Crystal record: CoNi5 (R32)

This crystal was built from CoPd5 (R32) by replacing Pd by Ni.

r2SCAN: meta-GGA DFT, gave the structure
PBEsol: plane-wave DFT, relaxed for itself
MACE-MPA-0: machine-learned potential, relaxed for itself

Computing times, on virtual CPUs of a shared AMD EPYC server
Method | k-points | One run
r2SCAN | 9×9×9 | 2.2 min on 1 CPU
PBEsol | 9×9×9 | 82 s on 1 CPU
r2SCAN (second run) | 9×9×9 | 2.8 min on 1 CPU
HSE06 | 7×7×7 | 1.9 min on 6 CPUs
MACE-MPA-0 | n/a | under 1 s on 1 CPU
PBEsol+DMFT (w2dynamics) | 10×10×10 | not given
One run is the wall time to compute the 6-atom cell from scratch, at fixed geometry with those k-points, plus any analysis of its bands, orbitals and charges, which differs between methods. DMFT's k-points and times are for primitive cells, which can have fewer atoms, and one run covers its bands and all the iterations of its loop.

r2SCAN tends to overstate a metal's moments. The density of states is a broadened average over interpolated bands, and can be 20% or more from the value at the Fermi level itself. Bulk CoNi5 was computed with parallel spins. At its relaxed geometry under PBEsol, the lower of two antiparallel starts ends about 55 meV per magnetic atom higher, and no other order was tried.

The crystal is trigonal (R32). Its primitive cell in JSON:
{"lattice_angstrom": [[2.1313, 1.2305, 4.0204], [-2.1313, 1.2305, 4.0204], [0.0, -2.461, 4.0204]], "species": ["Co", "Ni", "Ni", "Ni", "Ni", "Ni"], "fractional": [[0.0, 0.0, 0.0], [0.3329, 0.3329, 0.3329], [0.6671, 0.6671, 0.6671], [0.8322, 0.1678, 0.5], [0.5, 0.8322, 0.1678], [0.1678, 0.5, 0.8322]]}

Formation energy (eV/atom): r2SCAN gives 0.023, PBEsol gives 0.013, MACE-MPA-0 gives 0.011
Spin moment per atom (μB): r2SCAN gives 0.93, PBEsol gives 0.80
Volume per atom (Å³): r2SCAN gives 10.54, PBEsol gives 10.40, MACE-MPA-0 gives 10.92
Bulk modulus (GPa): PBEsol gives 233, MACE-MPA-0 gives 209
Density of states within 0.4 eV of E_F (states/eV per atom): r2SCAN gives 1.26, PBEsol gives 1.41

It has no band gap in r2SCAN, and the states at the Fermi level are mainly Ni d. Dynamical mean-field theory (PBEsol+DMFT in w2dynamics; U = 7.3 eV and J = 0.88 eV on Co d; U = 8.5 eV and J = 0.93 eV on Ni d) describes the paramagnet at 600 K. Such results depend on U and J. The paramagnet is a metal whose quasiparticles are damped, so its mass enhancement is rough. It has a mass enhancement of 2.5 and unscreened d moments of up to 1.2 μB.

At 0 K, r2SCAN finds no imaginary vibration at the zone centre. In r2SCAN it is unstable against its elements.